Relaxed structures: RbRuO3

In RbRuO3, a fraction x of the Ru atoms was replaced by Fe. Every composition used one cell of 10 atoms with 2 of these sites, and the atoms and the lattice relaxed.

RbRuO3 (R-3m), relaxed in HSE06:
{"group": "R-3m", "cell": {"a": 5.357, "c": 18.537}, "sites": [["O", "18h", 0.0015, 0.5007, 0.9377], ["Rb", "6c", 0, 0, 0.1246], ["Ru", "6c", 0, 0, 0.3338]]}

Rb2FeRuO6 (R3m), spin-polarized, unstable to distortion according to a learned potential, relaxed in PBEsol:
{"group": "R3m", "cell": {"a": 5.218, "c": 18.228}, "sites": [["Fe", "3a", 0, 0, 0.6664], ["O", "9b", 0.1694, 0.3388, 0.2709], ["O", "9b", 0.1706, 0.3411, 0.3958], ["Rb", "3a", 0, 0, 0.1243], ["Rb", "3a", 0, 0, 0.8758], ["Ru", "3a", 0, 0, 0.3337]]}

Rb2FeRuO6 (R3m), spin-polarized, unstable to distortion according to a learned potential, relaxed in HSE06:
{"group": "R3m", "cell": {"a": 5.226, "c": 18.818}, "sites": [["Fe", "3a", 0, 0, 0.6664], ["O", "9b", 0.1667, 0.3334, 0.2731], ["O", "9b", 0.1681, 0.3363, 0.3935], ["Rb", "3a", 0, 0, 0.1247], ["Rb", "3a", 0, 0, 0.8752], ["Ru", "3a", 0, 0, 0.3337]]}

RbFeO3 (R-3m), unstable to distortion according to a learned potential, relaxed in PBEsol:
{"group": "R-3m", "cell": {"a": 5.048, "c": 18.449}, "sites": [["Fe", "6c", 0, 0, 0.3336], ["O", "18h", 0.0009, 0.5004, 0.9402], ["Rb", "6c", 0, 0, 0.1228]]}

RbFeO3 (R-3m), unstable to distortion according to a learned potential, relaxed in HSE06:
{"group": "R-3m", "cell": {"a": 5.0, "c": 19.308}, "sites": [["Fe", "6c", 0, 0, 0.3335], ["O", "18h", 0.0007, 0.5004, 0.9429], ["Rb", "6c", 0, 0, 0.1214]]}
